Relaxed structures: PtNiGeSi

Films of PtNiGeSi with (100) faces were cut to different thicknesses. Each has the bulk's composition, and bare surfaces. Indices refer to the conventional cell of the ordered crystal (Pmn21). The in-plane lattice was held at the bulk's, and all atoms relaxed.

The (100) surface of PtNiGeSi (Pmn21), 5.2 Å film, relaxed in PBEsol (VASP):
12
Lattice="5.8505 0 0 0 5.5054 0 0 0 16.4948" pbc="T T F"
Ge 5.537 3.184 6.468
Pt 1.097 1.206 6.565
Si 3.319 0.375 6.67
Ni 1.794 4.138 6.867
Ni 4.692 1.392 8.247
Ge 2.449 2.358 8.247
Pt 4.068 4.18 8.247
Si 0.399 5.197 8.247
Ni 1.794 4.138 9.628
Si 3.319 0.375 9.825
Pt 1.097 1.206 9.93
Ge 5.537 3.184 10.026

The (100) surface of PtNiGeSi (Pmn21), 7.0 Å film, relaxed in PBEsol (VASP):
16
Lattice="5.8505 0 0 0 5.5054 0 0 0 18.2422" pbc="T T F"
Ge 5.515 3.247 6.33
Si 3.322 0.465 6.626
Pt 1.086 1.262 6.605
Ni 1.79 4.167 6.799
Pt 4.069 4.239 8.162
Ni 4.7 1.381 8.255
Ge 2.443 2.426 8.269
Si 0.478 5.178 8.282
Si 3.403 0.328 9.96
Ge 5.368 3.08 9.974
Ni 1.775 4.125 9.987
Pt 1.144 1.266 10.08
Ni 4.715 1.339 11.443
Pt 4.011 4.243 11.637
Si 0.397 5.04 11.616
Ge 2.589 2.259 11.912
